Relaxed structures from a DFT study of interstitial P in Si3N4 (P63/m)

They can include metastable forms and reference structures, such as a clean host or a free molecule. Learned potentials proposed many of the starting structures, and made any amorphous part.

A periodic cell (N48PSi36, charge -3), relaxed in r2SCAN:
85
Lattice="3.8028 -6.5866 5.8122 -7.6055 0 5.8122 -3.8028 -6.5866 -5.8122" pbc="T T T"
N -2.828 -8.741 -2.185
N -6.159 -6.377 -2.175
N -2.443 -4.65 -2.175
N -1.364 -2 -0.759
N -1.08 -10.956 -0.702
Si -3.616 -9.264 -0.738
N -5.199 -8.559 -0.746
N -1.422 -6.828 -0.738
N -8.915 -6.718 -0.686
Si -6.209 -5.442 -0.724
Si -1.603 -5.11 -0.73
N -4.803 -4.434 -0.737
Si -0.237 -10.507 0.72
N -7.612 -8.764 0.702
N -2.805 -8.769 0.719
N -0.007 -8.786 0.729
Si -6.016 -8.115 0.718
Si -1.398 -7.762 0.718
Si -8.981 -7.718 0.706
N -6.171 -6.391 0.722
N -2.441 -4.665 0.717
Si -4.012 -3.944 0.714
N -3.765 -2.249 0.652
Si -2.193 -1.534 0.7
Si -2.496 -12.046 2.163
N -3.844 -10.995 2.156
N -1.049 -11.007 2.176
Si -3.618 -9.303 2.175
N -5.159 -8.522 2.156
N -9.024 -6.812 2.189
N -1.441 -6.803 2.168
Si -6.223 -5.474 2.191
Si 1.368 -5.413 2.167
Si -9.202 -5.085 2.184
Si -1.619 -5.075 2.185
N -7.607 -4.425 2.182
N -4.82 -4.441 2.165
N -0.041 -4.388 2.168
Si -7.382 -2.69 2.194
Si 0.204 -2.676 2.168
N -1.401 -1.986 2.17
Si -7.754 -10.732 3.609
Si -0.222 -10.515 3.615
N -7.637 -8.861 3.633
N -2.786 -8.775 3.626
N -0.009 -8.794 3.617
Si -6.033 -8.257 3.644
Si 1.593 -8.106 3.613
Si -8.973 -7.804 3.623
Si -1.387 -7.748 3.621
N -6.216 -6.446 3.633
N 1.268 -6.384 3.624
N -2.462 -4.606 3.623
Si -4.064 -3.857 3.627
N -6.489 -2.394 3.646
N -3.869 -2.156 3.636
Si -2.274 -1.523 3.621
Si -5.368 -0.987 3.582
N -5.96 -10.717 3.739
Si -5.341 -11.569 5.108
Si -3.561 -9.233 5.112
N -5.121 -8.484 5.133
N -1.429 -6.795 5.065
Si -6.229 -5.482 5.076
Si 1.365 -5.429 5.077
Si -1.625 -5.054 5.091
N -7.622 -4.438 5.103
N -4.843 -4.439 5.071
N -0.023 -4.393 5.075
Si -7.382 -2.723 5.07
N -3.731 -10.946 5.16
Si -1.303 -7.747 6.525
N 1.462 -6.4 6.504
N -2.443 -4.543 6.505
Si -4.05 -3.889 6.521
N -6.614 -2.138 6.515
N -6.244 -11.202 6.56
N -2.732 -8.76 6.567
Si -6.013 -8.118 6.555
N -6.233 -6.398 6.553
N -0.986 -6.793 7.884
N -4.992 -4.209 7.925
N -5.235 -8.692 7.989
Si -1.746 -5.157 8.043
P -3.485 -6.329 8.833

A periodic cell (N48PSi36, charge -1), relaxed in r2SCAN:
85
Lattice="3.8028 -6.5866 5.8122 -7.6055 0 5.8122 -3.8028 -6.5866 -5.8122" pbc="T T T"
N -2.785 -8.773 -2.189
N -6.2 -6.388 -2.171
N -2.441 -4.632 -2.171
N -1.016 -11.031 -0.718
Si -3.587 -9.265 -0.725
N -5.153 -8.525 -0.732
N -9.023 -6.768 -0.739
N -1.433 -6.808 -0.724
Si -6.211 -5.447 -0.716
Si -1.6 -5.083 -0.726
N -4.805 -4.443 -0.722
N -1.372 -1.969 -0.737
Si -0.22 -10.528 0.739
N -7.626 -8.757 0.72
N -2.788 -8.788 0.736
N -0.013 -8.808 0.722
Si -6.007 -8.119 0.731
Si -1.392 -7.764 0.731
Si -9.002 -7.717 0.719
N -6.2 -6.394 0.731
N -2.423 -4.631 0.727
Si -4.009 -3.933 0.725
N -3.787 -2.225 0.708
Si -2.21 -1.523 0.719
Si -2.488 -12.028 2.179
N -3.861 -11.009 2.172
N -1.046 -11.023 2.184
Si -3.618 -9.309 2.186
N -5.163 -8.521 2.182
N -9.029 -6.794 2.184
N -1.427 -6.809 2.181
Si -6.224 -5.458 2.187
Si 1.333 -5.476 2.178
Si -9.199 -5.066 2.194
Si -1.59 -5.085 2.173
N -7.601 -4.412 2.201
N -4.813 -4.441 2.178
N -0.003 -4.386 2.167
Si -7.399 -2.695 2.184
Si 0.204 -2.673 2.176
N -1.375 -1.97 2.175
Si -0.229 -10.52 3.63
N -7.623 -8.793 3.635
N -2.792 -8.784 3.637
N -0.028 -8.803 3.642
Si -6.013 -8.146 3.645
Si 1.566 -8.132 3.629
Si -8.99 -7.752 3.631
Si -1.4 -7.747 3.646
N -6.218 -6.404 3.639
N 1.262 -6.411 3.64
N -2.416 -4.631 3.616
Si -4.005 -3.943 3.628
N -6.558 -2.204 3.628
Si -2.203 -1.519 3.636
Si -5.147 -1.167 3.636
N -6.052 -10.881 3.732
Si -7.75 -10.539 3.684
N -3.781 -2.232 3.662
Si -5.354 -11.607 5.108
N -3.758 -10.975 5.144
Si -3.581 -9.257 5.105
N -5.147 -8.51 5.118
N -1.438 -6.788 5.105
Si -6.249 -5.455 5.086
Si 1.373 -5.45 5.079
Si -1.569 -5.045 5.078
N -7.616 -4.394 5.082
N -4.827 -4.446 5.078
N 0.023 -4.389 5.056
Si -7.394 -2.678 5.075
N -6.317 -6.404 6.534
N 1.406 -6.393 6.531
N -2.333 -4.393 6.454
Si -3.979 -3.886 6.477
N -6.586 -2.181 6.533
N -6.23 -11.215 6.56
N -2.752 -8.795 6.561
Si -6.025 -8.125 6.551
Si -1.356 -7.753 6.553
N -5.24 -8.682 8
N -1.201 -6.832 8.002
Si -1.763 -5.116 8.005
N -4.787 -4.449 7.98
P -3.756 -6.15 8.151

A periodic cell (N48PSi36, charge +1, atomic moments summing to 1.1 μB), relaxed in r2SCAN:
85
Lattice="3.8028 -6.5866 5.8122 -7.6055 0 5.8122 -3.8028 -6.5866 -5.8122" pbc="T T T"
N -2.769 -8.787 -2.182
N -6.198 -6.388 -2.17
N -2.429 -4.618 -2.172
N -1.009 -11.026 -0.729
Si -3.588 -9.262 -0.721
N -5.172 -8.56 -0.723
N -9.016 -6.79 -0.728
N -1.413 -6.794 -0.724
Si -6.219 -5.437 -0.721
Si -1.596 -5.07 -0.724
N -4.822 -4.419 -0.72
N -1.37 -1.967 -0.729
Si -0.213 -10.523 0.74
N -7.611 -8.772 0.743
N -2.787 -8.761 0.731
N -0.024 -8.807 0.718
Si -6 -8.104 0.732
Si -8.996 -7.73 0.73
Si -1.388 -7.745 0.728
N -6.197 -6.389 0.729
N -2.433 -4.623 0.727
Si -4.015 -3.922 0.727
N -3.79 -2.211 0.725
Si -2.207 -1.521 0.728
Si -2.414 -12.031 2.188
Si -5.348 -11.634 2.187
N -3.772 -10.966 2.186
N -1.012 -11.018 2.186
Si -3.584 -9.252 2.188
N -5.173 -8.558 2.184
N -9.028 -6.794 2.184
N -1.398 -6.793 2.184
Si 1.246 -5.479 2.183
Si -6.22 -5.446 2.18
Si -9.203 -5.07 2.189
Si -1.619 -5.073 2.179
N -7.603 -4.415 2.189
N -4.824 -4.418 2.182
N -0.029 -4.369 2.182
Si -7.395 -2.715 2.185
Si 0.2 -2.655 2.181
N -1.374 -1.96 2.183
N -6.179 -11.137 3.65
Si -0.217 -10.516 3.64
N -7.609 -8.772 3.622
N -2.791 -8.75 3.646
N -0.024 -8.8 3.64
Si -6.001 -8.103 3.634
Si 1.562 -8.15 3.641
Si -8.997 -7.733 3.636
Si -1.388 -7.741 3.643
N -6.195 -6.385 3.637
N 1.333 -6.407 3.641
N -2.431 -4.628 3.638
Si -4.013 -3.927 3.629
N -6.58 -2.171 3.624
Si -2.206 -1.521 3.641
Si -5.153 -1.163 3.639
Si -7.777 -10.465 3.693
N -3.792 -2.215 3.651
Si -5.37 -11.648 5.107
N -3.787 -10.971 5.105
Si -3.589 -9.253 5.099
N -5.181 -8.555 5.096
N -1.41 -6.792 5.101
Si -6.242 -5.44 5.084
Si 1.373 -5.443 5.095
Si -1.575 -5.068 5.079
N -7.608 -4.389 5.088
N -4.82 -4.432 5.094
N 0.01 -4.392 5.082
Si -7.393 -2.674 5.083
N -6.228 -11.208 6.545
Si -6.044 -8.149 6.538
Si -1.351 -7.75 6.545
N -6.276 -6.407 6.537
N 1.413 -6.386 6.54
N -2.379 -4.553 6.535
Si -3.976 -3.878 6.486
N -6.573 -2.196 6.542
N -2.781 -8.751 6.562
N -5.221 -8.643 7.995
N -1.29 -6.787 7.998
P -3.917 -6.256 7.999
N -4.749 -4.557 7.996

A periodic cell (N48PSi36, charge +3), relaxed in r2SCAN:
85
Lattice="3.8028 -6.5866 5.8122 -7.6055 0 5.8122 -3.8028 -6.5866 -5.8122" pbc="T T T"
N -2.757 -8.792 -2.183
N -6.228 -6.393 -2.183
N -2.417 -4.58 -2.183
N -1.008 -10.99 -0.715
Si -3.583 -9.264 -0.73
N -5.172 -8.574 -0.728
N -9.015 -6.805 -0.715
N -1.404 -6.782 -0.727
Si -6.228 -5.443 -0.73
Si -1.598 -5.06 -0.729
N -4.835 -4.412 -0.727
N -1.385 -1.971 -0.715
Si -0.202 -10.493 0.747
N -7.61 -8.797 0.742
N -2.77 -8.767 0.72
N 0.012 -8.779 0.741
Si -6.008 -8.118 0.722
Si -8.986 -7.753 0.746
Si -1.378 -7.734 0.723
N -6.203 -6.396 0.719
N -2.435 -4.604 0.72
Si -4.024 -3.913 0.722
N -3.811 -2.188 0.739
Si -2.22 -1.52 0.746
Si -5.348 -11.599 2.14
Si 1.299 -5.421 2.134
Si -7.359 -2.748 2.139
Si -2.401 -12.027 2.186
N -3.78 -10.974 2.179
N -1.012 -11.008 2.182
Si -3.581 -9.249 2.166
N -5.187 -8.595 2.175
N -9.029 -6.794 2.183
N -1.373 -6.785 2.177
Si -6.216 -5.452 2.165
Si -9.212 -5.083 2.185
Si -1.615 -5.067 2.167
N -7.611 -4.416 2.18
N -4.848 -4.386 2.176
N -0.021 -4.376 2.181
Si 0.205 -2.655 2.186
N -1.371 -1.963 2.182
N -6.301 -11.31 3.616
Si -0.224 -10.519 3.638
N -7.601 -8.758 3.625
N -2.791 -8.757 3.621
N -0.025 -8.792 3.624
Si -5.998 -8.093 3.618
Si -8.996 -7.724 3.638
Si -1.404 -7.739 3.62
N -6.184 -6.382 3.62
N 1.559 -6.392 3.61
N -2.433 -4.628 3.623
Si -4.009 -3.932 3.62
N -3.787 -2.212 3.626
N -6.646 -2.064 3.616
Si -2.192 -1.525 3.638
Si -7.841 -10.426 3.668
Si 1.543 -8.178 3.669
Si -5.112 -1.164 3.664
Si -5.382 -11.673 5.117
N -3.813 -10.983 5.065
Si -3.598 -9.27 5.059
N -5.184 -8.572 5.074
N -1.392 -6.794 5.074
Si -6.226 -5.424 5.057
Si 1.395 -5.412 5.119
Si -1.582 -5.072 5.059
N -7.602 -4.383 5.066
N -4.829 -4.401 5.076
N 0.011 -4.405 5.061
Si -7.414 -2.68 5.117
N -6.221 -11.188 6.543
N -2.791 -8.772 6.52
Si -6.026 -8.09 6.497
Si -1.39 -7.761 6.501
N -6.199 -6.371 6.519
N 1.398 -6.384 6.54
N -2.416 -4.623 6.521
Si -3.989 -3.914 6.498
N -6.579 -2.192 6.543
N -5.1 -8.44 8.004
N -1.534 -6.788 8.001
N -4.758 -4.539 8.005
P -3.847 -6.582 8.716

A periodic cell (N48PSi36, charge -2, atomic moments summing to 0.6 μB), relaxed in r2SCAN:
85
Lattice="3.8028 -6.5866 5.8122 -7.6055 0 5.8122 -3.8028 -6.5866 -5.8122" pbc="T T T"
N -2.8 -8.75 -2.177
N -6.184 -6.394 -2.169
N -2.432 -4.641 -2.174
N -9.016 -6.756 -0.753
N -1.057 -11.015 -0.707
Si -3.585 -9.266 -0.726
N -5.156 -8.537 -0.73
N -1.419 -6.816 -0.729
Si -6.197 -5.445 -0.717
Si -1.586 -5.092 -0.726
N -4.789 -4.449 -0.724
N -1.378 -1.985 -0.744
Si -0.229 -10.529 0.72
N -2.789 -8.782 0.735
N -0.013 -8.812 0.73
N -7.601 -8.717 0.659
Si -5.998 -8.1 0.722
Si -1.388 -7.764 0.729
Si -8.999 -7.71 0.707
N -6.178 -6.38 0.731
N -2.406 -4.638 0.73
Si -3.989 -3.941 0.722
N -3.782 -2.229 0.706
Si -2.193 -1.537 0.726
Si -2.482 -12.034 2.18
N -3.853 -11.008 2.167
N -1.038 -11.032 2.181
Si -3.616 -9.305 2.182
N -5.164 -8.527 2.173
N -9.009 -6.801 2.183
N -1.443 -6.818 2.179
Si -6.218 -5.45 2.188
Si -9.193 -5.075 2.189
Si -1.546 -5.089 2.179
N -7.599 -4.402 2.196
N -4.805 -4.436 2.171
N 0.038 -4.434 2.172
Si -7.401 -2.677 2.189
Si 0.254 -2.727 2.172
N -1.356 -2.003 2.173
Si -7.787 -10.661 3.604
Si -0.22 -10.533 3.623
N -7.61 -8.831 3.65
N -2.79 -8.787 3.636
N -0.035 -8.821 3.64
Si -6.027 -8.17 3.643
Si 1.545 -8.124 3.639
Si -8.966 -7.786 3.63
Si -1.392 -7.747 3.641
N -6.208 -6.409 3.63
N -2.41 -4.633 3.617
Si -3.997 -3.938 3.621
N -6.541 -2.219 3.63
N -3.775 -2.226 3.634
Si -2.186 -1.532 3.626
Si -5.142 -1.161 3.624
N -6.023 -10.88 3.722
N 1.157 -6.43 3.685
Si -5.344 -11.596 5.1
N -3.741 -10.972 5.149
Si -3.576 -9.253 5.105
N -5.144 -8.526 5.114
N -1.454 -6.796 5.106
Si -6.238 -5.457 5.083
Si 1.346 -5.455 5.093
Si -1.593 -5.053 5.092
N -7.608 -4.393 5.073
N -4.826 -4.429 5.06
N -0.006 -4.387 5.093
Si -7.392 -2.676 5.072
Si -6.032 -8.124 6.54
N -6.298 -6.414 6.508
N 1.408 -6.408 6.546
N -2.408 -4.481 6.489
Si -4.029 -3.839 6.493
N -6.608 -2.132 6.512
N -6.228 -11.216 6.554
N -2.759 -8.771 6.565
Si -1.346 -7.752 6.552
N -5.004 -4.066 7.897
N -5.243 -8.661 8.002
N -1.188 -6.815 7.99
Si -6.094 -5.497 7.999
Si -1.753 -5.116 8.02
P -3.88 -6.168 8.421

A periodic cell (N48PSi36, atomic moments summing to 0.5 μB), relaxed in r2SCAN:
85
Lattice="3.8028 -6.5866 5.8122 -7.6055 0 5.8122 -3.8028 -6.5866 -5.8122" pbc="T T T"
N -2.77 -8.789 -2.184
N -6.202 -6.39 -2.166
N -2.442 -4.623 -2.166
N -1.014 -11.022 -0.726
Si -3.586 -9.271 -0.72
N -5.157 -8.542 -0.723
N -9.023 -6.776 -0.736
N -1.439 -6.8 -0.719
Si -6.219 -5.439 -0.717
Si -1.602 -5.074 -0.722
N -4.815 -4.433 -0.716
N -1.369 -1.97 -0.733
Si -0.226 -10.527 0.749
N -2.79 -8.79 0.74
N -0.024 -8.81 0.717
N -7.617 -8.749 0.736
Si -5.998 -8.102 0.735
Si -1.397 -7.759 0.732
Si -9.003 -7.713 0.726
N -6.2 -6.385 0.733
N -2.422 -4.63 0.733
Si -4.006 -3.935 0.727
N -3.775 -2.231 0.711
Si -2.201 -1.525 0.725
Si -2.484 -12.032 2.184
N -3.864 -11.006 2.187
N -1.053 -11.019 2.189
Si -3.616 -9.303 2.19
N -5.172 -8.534 2.188
N -9.036 -6.784 2.186
N -1.413 -6.808 2.186
Si 1.312 -5.484 2.175
Si -6.222 -5.442 2.184
Si -9.203 -5.057 2.198
Si -1.594 -5.086 2.176
N -7.602 -4.407 2.199
N -4.816 -4.427 2.181
N -0.001 -4.386 2.178
Si -7.401 -2.696 2.185
Si 0.206 -2.67 2.18
N -1.368 -1.968 2.182
Si -0.233 -10.521 3.636
N -7.616 -8.751 3.63
N -2.797 -8.777 3.64
N -0.029 -8.803 3.64
Si 1.564 -8.151 3.632
Si -6.001 -8.104 3.642
Si -1.402 -7.752 3.643
Si -9.004 -7.728 3.635
N -6.203 -6.382 3.638
N 1.351 -6.413 3.635
N -2.42 -4.64 3.623
Si -4.003 -3.942 3.629
N -6.573 -2.17 3.625
Si -2.199 -1.52 3.642
Si -5.135 -1.172 3.637
N -6.14 -11.005 3.725
Si -7.765 -10.449 3.708
N -3.776 -2.234 3.667
Si -5.369 -11.621 5.119
N -3.777 -10.97 5.134
Si -3.587 -9.254 5.105
N -5.164 -8.526 5.108
N -1.416 -6.797 5.102
Si 1.381 -5.451 5.084
Si -6.253 -5.442 5.087
Si -1.566 -5.063 5.073
N -7.617 -4.387 5.082
N -4.834 -4.428 5.086
N 0.021 -4.399 5.063
Si -7.392 -2.673 5.078
Si -6.04 -8.136 6.546
Si -1.332 -7.764 6.547
N -6.322 -6.406 6.527
N 1.416 -6.392 6.533
N -2.364 -4.469 6.471
Si -3.976 -3.857 6.467
N -6.576 -2.191 6.539
N -6.238 -11.213 6.564
N -2.764 -8.767 6.563
P -3.775 -6.174 7.936
N -5.241 -8.677 7.996
N -1.19 -6.834 7.996
Si -1.722 -5.126 8.018
N -4.729 -4.522 7.991

A periodic cell (N48PSi36, charge +2, atomic moments summing to 0.6 μB), relaxed in r2SCAN:
85
Lattice="3.8028 -6.5866 5.8122 -7.6055 0 5.8122 -3.8028 -6.5866 -5.8122" pbc="T T T"
N -2.767 -8.779 -2.185
N -6.213 -6.39 -2.186
N -2.422 -4.593 -2.184
N -1.013 -10.989 -0.725
Si -3.584 -9.263 -0.731
N -5.172 -8.57 -0.727
N -9.012 -6.8 -0.726
N -1.407 -6.785 -0.726
Si -6.227 -5.442 -0.732
Si -1.597 -5.063 -0.73
N -4.831 -4.415 -0.727
N -1.383 -1.977 -0.725
Si -0.205 -10.497 0.737
N -7.609 -8.791 0.737
N -2.774 -8.764 0.72
N 0.007 -8.782 0.737
Si -6.009 -8.115 0.723
Si -8.987 -7.747 0.734
Si -1.38 -7.736 0.724
N -6.2 -6.394 0.718
N -2.434 -4.61 0.72
Si -4.021 -3.915 0.723
N -3.805 -2.194 0.734
Si -2.215 -1.521 0.735
Si 1.305 -5.414 2.141
Si -2.403 -12.027 2.178
Si -5.347 -11.61 2.151
N -3.775 -10.971 2.172
N -1.01 -11.01 2.177
Si -3.582 -9.249 2.17
N -5.182 -8.581 2.176
N -9.03 -6.796 2.178
N -1.387 -6.786 2.179
Si -6.215 -5.452 2.168
Si -9.211 -5.082 2.18
Si -1.615 -5.067 2.171
N -7.61 -4.423 2.174
N -4.838 -4.399 2.177
N -0.026 -4.372 2.175
Si -7.366 -2.746 2.151
Si 0.205 -2.654 2.18
N -1.371 -1.96 2.178
N -6.26 -11.239 3.608
Si -0.223 -10.519 3.635
N -7.601 -8.752 3.631
N -2.794 -8.755 3.627
N -0.031 -8.795 3.63
Si -5.998 -8.094 3.624
Si -8.996 -7.724 3.635
Si -1.404 -7.738 3.626
N -6.182 -6.381 3.625
N 1.482 -6.393 3.599
N -2.434 -4.631 3.629
Si -4.01 -3.931 3.626
N -3.782 -2.215 3.632
N -6.603 -2.134 3.609
Si -2.193 -1.524 3.635
Si -7.831 -10.429 3.66
Si 1.541 -8.172 3.659
Si -5.119 -1.17 3.653
Si -5.384 -11.663 5.098
N -3.807 -10.981 5.07
Si -3.595 -9.267 5.071
N -5.181 -8.566 5.083
N -1.397 -6.794 5.083
Si -6.225 -5.429 5.066
Si 1.389 -5.419 5.1
Si -1.587 -5.072 5.071
N -7.603 -4.389 5.07
N -4.826 -4.407 5.084
N 0.006 -4.401 5.065
Si -7.404 -2.683 5.098
N -6.224 -11.193 6.535
N -2.786 -8.771 6.531
Si -6.023 -8.099 6.516
Si -1.381 -7.754 6.521
N -6.203 -6.376 6.528
N 1.405 -6.384 6.531
N -2.418 -4.619 6.532
Si -3.998 -3.911 6.517
N -6.582 -2.187 6.534
N -5.138 -8.511 8.013
N -1.451 -6.786 8.007
N -4.799 -4.469 8.014
P -3.865 -6.579 8.716

A periodic cell (N48PSi36, charge +3), relaxed in r2SCAN:
85
Lattice="3.8028 -6.5866 5.8122 -7.6055 0 5.8122 -3.8028 -6.5866 -5.8122" pbc="T T T"
P -3.921 -7.021 -4.333
N -2.774 -8.76 -2.157
N -6.188 -6.354 -2.175
N -2.423 -4.594 -2.166
Si -6.022 -8.058 -2.126
N -1.013 -10.971 -0.726
Si -3.58 -9.269 -0.684
N -5.156 -8.545 -0.725
N -9.001 -6.774 -0.734
N -1.421 -6.766 -0.711
Si -6.238 -5.411 -0.703
Si -1.591 -5.042 -0.708
N -4.822 -4.423 -0.717
N -1.4 -1.975 -0.743
Si -2.314 -1.59 0.65
Si -0.218 -10.448 0.723
N -7.588 -8.787 0.719
N -2.771 -8.764 0.744
N 0.001 -8.754 0.728
Si -5.989 -8.095 0.739
Si -8.856 -7.678 0.71
Si -1.385 -7.727 0.739
N -6.24 -6.379 0.738
N -2.413 -4.556 0.746
Si -4.036 -3.938 0.737
N -3.855 -2.21 0.743
N -1.237 -1.816 2.131
Si -2.458 -11.962 2.217
Si -5.412 -11.644 2.179
N -3.824 -10.96 2.171
N -1.016 -11 2.18
Si -3.593 -9.237 2.194
N -5.174 -8.542 2.186
N -9.083 -6.77 2.184
N -1.429 -6.795 2.191
Si 1.411 -5.468 2.173
Si -6.22 -5.426 2.195
Si -1.625 -5.095 2.19
Si -9.183 -4.996 2.195
N -0.005 -4.455 2.183
N -7.593 -4.374 2.197
N -4.816 -4.419 2.193
Si -7.394 -2.658 2.176
Si 0.307 -2.83 2.261
N -6.252 -11.202 3.626
Si -7.818 -10.471 3.627
N -7.605 -8.758 3.62
N -2.784 -8.765 3.644
N -0.012 -8.779 3.639
Si -6.008 -8.09 3.637
Si 1.571 -8.112 3.596
Si -1.394 -7.742 3.642
N -6.218 -6.369 3.642
N 1.443 -6.387 3.634
N -2.406 -4.578 3.64
Si -4.005 -3.904 3.635
N -3.772 -2.181 3.6
N -6.582 -2.145 3.64
Si -5.168 -1.138 3.617
Si -0.214 -10.49 3.65
Si -8.967 -7.724 3.67
Si -7.43 -2.668 5.036
Si -5.401 -11.626 5.074
N -3.813 -10.966 5.091
Si -3.602 -9.25 5.087
N -5.188 -8.565 5.08
N -1.39 -6.785 5.091
Si -6.212 -5.422 5.088
Si 1.413 -5.411 5.056
Si -1.588 -5.067 5.092
N -7.591 -4.363 5.13
N -4.837 -4.363 5.085
N 0.017 -4.404 5.105
N -6.253 -11.214 6.544
N -2.801 -8.749 6.541
Si -6.005 -8.101 6.526
Si -1.426 -7.723 6.54
N -6.167 -6.378 6.531
N -2.436 -4.618 6.538
Si -4.007 -3.919 6.533
N 1.546 -6.406 6.561
N -6.705 -1.952 6.595
N -5.187 -8.573 7.983
N -1.382 -6.777 7.986
N -4.874 -4.337 7.984

A periodic cell (N48PSi36, charge +2, atomic moments summing to 0.6 μB), relaxed in r2SCAN:
85
Lattice="3.8028 -6.5866 5.8122 -7.6055 0 5.8122 -3.8028 -6.5866 -5.8122" pbc="T T T"
N -2.775 -8.758 -2.188
N -6.17 -6.392 -2.169
N -2.447 -4.625 -2.178
N -5.181 -8.593 -0.751
Si -6.188 -5.408 -0.755
N -1.023 -10.987 -0.736
Si -3.571 -9.288 -0.75
N -8.992 -6.79 -0.725
N -1.412 -6.795 -0.727
Si -1.606 -5.065 -0.727
N -4.81 -4.393 -0.719
N -1.385 -1.975 -0.738
Si -6.1 -8.249 0.641
Si -0.213 -10.503 0.716
N -7.666 -8.806 0.725
N -2.745 -8.799 0.721
N 0.022 -8.791 0.707
Si -9.037 -7.732 0.725
Si -1.332 -7.744 0.716
N -2.445 -4.603 0.735
Si -4.013 -3.842 0.718
N -3.804 -2.154 0.723
Si -2.2 -1.51 0.712
N -6.038 -6.411 0.797
P -4.255 -6.773 1.466
N -5.072 -8.413 2.103
Si -2.401 -12.043 2.176
Si -5.41 -11.67 2.182
N -3.808 -11.019 2.192
N -1.037 -10.975 2.176
Si -3.48 -9.367 2.18
N -8.99 -6.783 2.17
N -1.412 -6.788 2.167
Si 1.376 -5.439 2.189
Si -9.232 -5.064 2.18
Si -1.58 -5.048 2.181
N -7.65 -4.364 2.174
N -4.861 -4.357 2.17
N 0.006 -4.386 2.182
Si 0.207 -2.673 2.175
Si -7.403 -2.642 2.18
N -1.378 -1.977 2.166
Si -6.295 -5.354 2.255
N -6.206 -11.168 3.633
Si -7.811 -10.503 3.631
Si -0.21 -10.484 3.624
N -7.585 -8.78 3.592
N -2.773 -8.776 3.627
N -0.003 -8.775 3.626
Si 1.588 -8.101 3.628
Si -8.981 -7.734 3.623
Si -1.372 -7.73 3.632
N -6.222 -6.36 3.647
N 1.398 -6.383 3.636
N -2.44 -4.613 3.623
Si -4.017 -3.899 3.643
N -6.589 -2.178 3.635
N -3.807 -2.188 3.634
Si -2.211 -1.533 3.603
Si -5.194 -1.155 3.632
Si -6.027 -8.073 3.666
Si -5.391 -11.654 5.09
N -3.783 -10.999 5.118
Si -3.578 -9.267 5.093
N -5.16 -8.554 5.071
N -1.435 -6.78 5.082
Si -6.245 -5.419 5.116
Si 1.387 -5.435 5.081
Si -1.597 -5.058 5.078
N -7.622 -4.387 5.088
N -4.83 -4.422 5.083
N 0 -4.4 5.089
Si -7.41 -2.671 5.081
N -6.24 -11.213 6.533
N -2.78 -8.763 6.538
Si -6.002 -8.103 6.537
Si -1.395 -7.723 6.534
N -6.207 -6.384 6.544
N 1.424 -6.378 6.535
N -2.413 -4.559 6.543
Si -4.042 -3.951 6.542
N -6.608 -2.17 6.533
N -5.179 -8.543 7.988
N -1.432 -6.793 7.993
N -4.82 -4.429 8

A periodic cell (N48PSi36, charge +2, atomic moments summing to 0.6 μB), relaxed in r2SCAN:
85
Lattice="3.8028 -6.5866 5.8122 -7.6055 0 5.8122 -3.8028 -6.5866 -5.8122" pbc="T T T"
N -6.294 -6.415 -2.197
N -2.434 -4.655 -2.174
N -2.785 -8.699 -2.063
P -3.901 -7.35 -1.196
N -5.17 -8.467 -0.796
N -1.222 -10.845 -0.741
Si -2.826 -9.778 -0.655
N -9.028 -6.835 -0.732
N -1.313 -6.804 -0.718
Si -6.285 -5.449 -0.738
Si -1.568 -5.065 -0.721
N -4.857 -4.452 -0.731
N -1.379 -2.049 -0.732
N -7.597 -8.819 0.7
N 0.041 -8.813 0.713
Si -6.024 -8.121 0.716
Si -8.984 -7.777 0.715
N -6.22 -6.405 0.71
N -2.424 -4.658 0.728
Si -4.028 -3.969 0.723
N -3.81 -2.252 0.723
Si -2.214 -1.616 0.716
Si -0.216 -10.504 0.767
N -2.655 -8.852 0.76
Si -1.29 -7.738 0.759
N -3.82 -11.017 2.149
N -5.147 -8.572 2.142
Si -2.441 -12.06 2.17
N -1.036 -11.042 2.184
Si -3.581 -9.307 2.174
N -9.006 -6.821 2.172
N -1.384 -6.811 2.198
Si -6.24 -5.468 2.17
Si 1.398 -5.481 2.167
Si -9.215 -5.092 2.172
Si -1.589 -5.088 2.192
N -4.826 -4.475 2.174
N -7.622 -4.435 2.168
N 0.024 -4.423 2.232
Si -7.389 -2.725 2.172
Si 0.186 -2.714 2.182
N -1.391 -2.034 2.189
N -6.279 -11.278 3.637
Si -7.808 -10.516 3.586
Si -0.228 -10.542 3.642
N -7.559 -8.823 3.609
N -2.781 -8.807 3.624
N -0.004 -8.831 3.62
Si 1.604 -8.208 3.61
Si -5.958 -8.127 3.611
Si -1.381 -7.787 3.638
Si -8.827 -7.698 3.622
N 1.486 -6.472 3.599
N -6.222 -6.421 3.623
N -2.42 -4.632 3.64
Si -4.029 -3.974 3.623
N -3.859 -2.258 3.617
N -6.605 -2.214 3.631
Si -2.319 -1.563 3.576
Si -5.218 -1.191 3.625
Si -5.42 -11.704 5.082
N -3.849 -11.002 5.075
Si -3.586 -9.294 5.08
N -5.16 -8.581 5.066
N -1.4 -6.838 5.087
Si 1.364 -5.651 5.073
Si -6.221 -5.473 5.082
Si -1.611 -5.118 5.086
N 0.035 -4.558 5.086
N -4.82 -4.463 5.079
N -7.585 -4.419 5.103
Si -7.385 -2.71 5.091
N -6.29 -11.278 6.52
N -2.781 -8.813 6.535
Si -5.971 -8.14 6.524
Si -1.386 -7.793 6.538
N -6.186 -6.422 6.536
N -2.425 -4.637 6.532
Si -4.014 -3.946 6.516
N 1.466 -6.471 6.552
N -6.591 -2.202 6.567
N -5.175 -8.635 7.97
N -1.418 -6.834 7.983
Si -1.61 -5.118 7.983
N -4.841 -4.41 7.98
